Relaxed structures: Ta5W2

Films of Ta5W2 with (0001) faces were cut to different thicknesses. Each has the bulk's composition, and bare surfaces. Indices refer to the conventional cell of the ordered crystal (R-3m). On the cubic axes of the simpler crystal in which Ta and W aren't told apart, (0001) is of the type {111}. The in-plane lattice was held at the bulk's, and all atoms relaxed.

Ta5W2 (R-3m), relaxed in r2SCAN+rVV10:
{"group": "R-3m", "cell": {"a": 4.617, "c": 19.548}, "sites": [["Ta", "3a", 0, 0, 0], ["Ta", "6c", 0, 0, 0.1464], ["Ta", "6c", 0, 0, 0.4257], ["W", "6c", 0, 0, 0.285]]}

The (0001) surface of Ta5W2 (R-3m), 6.5 Å film, relaxed in r2SCAN:
7
Lattice="4.6312 0 0 -2.3156 4.0108 0 0 0 18.6969" pbc="T T F"
Ta 2.316 1.337 6.813
Ta 0 2.674 7.656
W 0 0 8.35
Ta 2.316 1.337 9.348
W 0 2.674 10.347
Ta 0 0 11.041
Ta 2.316 1.337 11.884

The (0001) surface of Ta5W2 (R-3m), 6.5 Å film, relaxed in PBEsol:
7
Lattice="4.5951 0 0 -2.2976 3.9795 0 0 0 18.6969" pbc="T T F"
Ta 2.298 1.326 6.819
Ta 0 2.653 7.643
W 0 0 8.357
Ta 2.298 1.326 9.348
W 0 2.653 10.34
Ta 0 0 11.054
Ta 2.298 1.326 11.878

The (0001) surface of Ta5W2 (R-3m), 6.5 Å film, relaxed in r2SCAN+rVV10:
7
Lattice="4.6174 0 0 -2.3087 3.9988 0 0 0 18.6969" pbc="T T F"
Ta 2.309 1.333 6.811
Ta 0 2.666 7.655
W 0 0 8.352
Ta 2.309 1.333 9.348
W 0 2.666 10.345
Ta 0 0 11.042
Ta 2.309 1.333 11.886

The (0001) surface of Ta5W2 (R-3m), 13.0 Å film, relaxed in r2SCAN:
14
Lattice="4.6312 0 0 -2.3156 4.0108 0 0 0 25.2011" pbc="T T F"
Ta 2.316 1.337 6.787
Ta 0 2.674 7.581
W 0 0 8.272
Ta 2.316 1.337 9.385
W 0 2.674 10.249
Ta 0 0 11.143
Ta 2.316 1.337 12.205
Ta 0 2.674 12.996
Ta 0 0 14.058
W 2.316 1.337 14.952
Ta 0 2.674 15.817
W 0 0 16.929
Ta 2.316 1.337 17.62
Ta 0 2.674 18.414

The (0001) surface of Ta5W2 (R-3m), 13.0 Å film, relaxed in PBEsol:
14
Lattice="4.5951 0 0 -2.2976 3.9795 0 0 0 25.2011" pbc="T T F"
Ta 2.298 1.326 6.815
Ta 0 2.653 7.591
W 0 0 8.31
Ta 2.298 1.326 9.402
W 0 2.653 10.258
Ta 0 0 11.152
Ta 2.298 1.326 12.195
Ta 0 2.653 13.006
Ta 0 0 14.049
W 2.298 1.326 14.943
Ta 0 2.653 15.799
W 0 0 16.891
Ta 2.298 1.326 17.61
Ta 0 2.653 18.387

The (0001) surface of Ta5W2 (R-3m), 13.0 Å film, relaxed in r2SCAN+rVV10:
14
Lattice="4.6174 0 0 -2.3087 3.9988 0 0 0 25.2011" pbc="T T F"
Ta 2.309 1.333 6.793
Ta 0 2.666 7.587
W 0 0 8.282
Ta 2.309 1.333 9.392
W 0 2.666 10.253
Ta 0 0 11.147
Ta 2.309 1.333 12.205
Ta 0 2.666 12.996
Ta 0 0 14.054
W 2.309 1.333 14.948
Ta 0 2.666 15.809
W 0 0 16.919
Ta 2.309 1.333 17.614
Ta 0 2.666 18.408

The (0001) surface of Ta5W2 (R-3m), 19.5 Å film, relaxed in r2SCAN:
21
Lattice="4.6312 0 0 -2.3156 4.0108 0 0 0 31.7053" pbc="T T F"
Ta 2.316 1.337 6.749
Ta 0 2.674 7.544
W 0 0 8.238
Ta 2.316 1.337 9.352
W 0 2.674 10.212
Ta 0 0 11.113
Ta 2.316 1.337 12.161
Ta 0 2.674 12.963
Ta 0 0 14.038
W 2.316 1.337 14.897
Ta 0 2.674 15.853
W 0 0 16.808
Ta 2.316 1.337 17.668
Ta 0 2.674 18.743
Ta 0 0 19.544
Ta 2.316 1.337 20.593
W 0 2.674 21.493
Ta 0 0 22.354
W 2.316 1.337 23.467
Ta 0 2.674 24.161
Ta 0 0 24.956

The (0001) surface of Ta5W2 (R-3m), 19.5 Å film, relaxed in PBEsol:
21
Lattice="4.5951 0 0 -2.2976 3.9795 0 0 0 31.7053" pbc="T T F"
Ta 2.298 1.326 6.786
Ta 0 2.653 7.572
W 0 0 8.283
Ta 2.298 1.326 9.383
W 0 2.653 10.237
Ta 0 0 11.136
Ta 2.298 1.326 12.171
Ta 0 2.653 12.991
Ta 0 0 14.043
W 2.298 1.326 14.905
Ta 0 2.653 15.853
W 0 0 16.8
Ta 2.298 1.326 17.662
Ta 0 2.653 18.715
Ta 0 0 19.535
Ta 2.298 1.326 20.569
W 0 2.653 21.468
Ta 0 0 22.322
W 2.298 1.326 23.422
Ta 0 2.653 24.133
Ta 0 0 24.919

The (0001) surface of Ta5W2 (R-3m), 19.5 Å film, relaxed in r2SCAN+rVV10:
21
Lattice="4.6174 0 0 -2.3087 3.9988 0 0 0 31.7053" pbc="T T F"
Ta 2.309 1.333 6.763
Ta 0 2.666 7.56
W 0 0 8.258
Ta 2.309 1.333 9.368
W 0 2.666 10.226
Ta 0 0 11.126
Ta 2.309 1.333 12.17
Ta 0 2.666 12.972
Ta 0 0 14.042
W 2.309 1.333 14.9
Ta 0 2.666 15.853
W 0 0 16.805
Ta 2.309 1.333 17.664
Ta 0 2.666 18.733
Ta 0 0 19.535
Ta 2.309 1.333 20.579
W 0 2.666 21.479
Ta 0 0 22.337
W 2.309 1.333 23.447
Ta 0 2.666 24.145
Ta 0 0 24.942
